Relaxed structures: WMoS2Se2

Sheets with different numbers of (100) layers were taken from layered WMoS2Se2, stacked as in the bulk. Indices refer to the conventional cell of the ordered crystal (Cm). Each sheet stands free in vacuum, and its atoms and in-plane lattice relaxed.

WMoS2Se2 (Cm), relaxed in optB88-vdW (CP2K):
{"group": "Cm", "cell": {"a": 13.099, "b": 3.275, "c": 11.336, "beta": 98.47}, "sites": [["Mo", "2a", 0.0026, 0.5, 0.7531], ["Mo", "2a", 0.4973, 0.5, 0.4955], ["S", "2a", 0.1159, 0.5, 0.4323], ["S", "2a", 0.1202, 0, 0.1908], ["S", "2a", 0.3794, 0.5, 0.1437], ["S", "2a", 0.3853, 0, 0.9015], ["Se", "2a", 0.1317, 0, 0.685], ["Se", "2a", 0.1368, 0.5, 0.944], ["Se", "2a", 0.3633, 0, 0.3891], ["Se", "2a", 0.37, 0.5, 0.6473], ["W", "2a", 0.0032, 0, 0.0043], ["W", "2a", 0.4983, 0, 0.2474]]}

A sheet of WMoS2Se2 (Cm), 1 layer, relaxed in optB88-vdW (CP2K):
12
Lattice="3.269 0 0 0 11.3122 0 0 0 16.4989" pbc="T T F"
Se 1.635 0.897 6.464
Se 0 3.836 6.536
S 0 9.369 6.698
S 1.635 6.643 6.768
Mo 1.635 2.801 8.206
W 0 11.269 8.196
Mo 0 5.699 8.305
W 1.635 8.511 8.287
S 1.635 0.893 9.723
S 0 9.47 9.819
Se 0 3.721 9.941
Se 1.635 6.65 10.041

A sheet of WMoS2Se2 (Cm), 2 layers, relaxed in optB88-vdW (CP2K):
24
Lattice="3.272 0 0 0 11.3239 0 0 0 22.7127" pbc="T T F"
Se 1.636 0.882 6.333
Se 0 3.83 6.388
S 1.636 6.651 6.62
S 0 9.374 6.566
Mo 1.636 2.797 8.06
W 0 11.271 8.068
Mo 0 5.702 8.152
W 1.636 8.511 8.151
S 1.636 0.894 9.589
S 0 9.464 9.687
Se 0 3.728 9.785
Se 1.636 6.641 9.895
Se 0 11.278 12.824
Se 1.636 2.871 12.909
S 1.636 8.438 13.04
S 0 5.691 13.115
Mo 0 1.847 14.579
W 0 7.568 14.626
W 1.636 10.33 14.552
Mo 1.636 4.751 14.656
S 0 11.258 16.086
S 1.636 8.521 16.161
Se 1.636 2.779 16.307
Se 0 5.71 16.385
